Computed properties of SnPtS2Te2 (Pm)

The starting structure is that of PtS2 (P-3m1), with half of the S replaced by Te and half of the Pt replaced by Sn in one ordered arrangement.

How was it computed?
Structure relaxed by HSE06+D3 in the program VASP. Relaxed separately: r2SCAN+D3(BJ) (our DFT code), the machine-learned potential MACE-MPA-0+D3(BJ) and rVV10 (our DFT code).

Computing times, on virtual CPUs of a shared AMD EPYC server
Method | k-points | One run
HSE06+D3 (VASP) | 3×4×3 | not given
rVV10 (our DFT code) | 7×10×6 | 1.8 min on 1 CPU
r2SCAN+D3(BJ) (our DFT code) | 7×10×6 | 2.5 min on 1 CPU
r2SCAN+rVV10 (VASP) | 7×10×6 | not given
TASK (GPAW) | 7×10×6 | not given
HSE12 (our DFT code) | 3×4×2 | 48 s on 1 CPU
MACE-MPA-0+D3(BJ) | n/a | under 1 s on 1 CPU
One run is the wall time to compute the 6-atom cell from scratch, at fixed geometry with those k-points, plus any analysis of its bands, orbitals and charges, which differs between methods. Semilocal runs correct the energies, forces and stresses of HSE06+D3 (VASP) for a coarse k-mesh, and a single run's time leaves them out.

The formation energy's elemental references include the S8 molecule. HSE06+D3 (VASP): In tests on layered crystals, this functional mostly had a layer's own lattice within 1%, but put the layers 2 to 3% too far apart. The density of states is a broadened average over interpolated bands, and can be 20% or more from the value at the Fermi level itself.

Where are the atoms?
data_SnPtS2Te2
_symmetry_space_group_name_H-M 'Pm'
_symmetry_Int_Tables_number 6
_cell_length_a 5.859
_cell_length_b 3.822
_cell_length_c 6.543
_cell_angle_alpha 90
_cell_angle_beta 91.49
_cell_angle_gamma 90
loop_
_atom_site_label
_atom_site_fract_x
_atom_site_fract_y
_atom_site_fract_z
S1 0.2225 0.5 0.8581
S2 0.2508 0 0.3177
Sn1 0.0346 0.5 0.5037
Te1 0.7279 0 0.6778
Te2 0.754 0.5 0.1427
Pt1 0.0102 0 0.0001

Sn has 3 S at 2.54 to 2.61 and 3 Te at 2.84 to 2.88 Å.

What does the calculation predict?
Property | Method and value
Formation energy (eV/atom) | r2SCAN+D3(BJ) gives −0.363, MACE-MPA-0+D3(BJ) gives −0.334, rVV10 gives −0.304
Bulk modulus (GPa) | MACE-MPA-0+D3(BJ) gives 56, rVV10 gives 45
Density of states within 0.4 eV of E_F (states/eV per atom) | rVV10 gives 0.28
Shear modulus (GPa) | MACE-MPA-0+D3(BJ) gives 21, rVV10 gives 21

What is known of its stability?
At 0 K, rVV10 finds no imaginary vibration at the zone centre.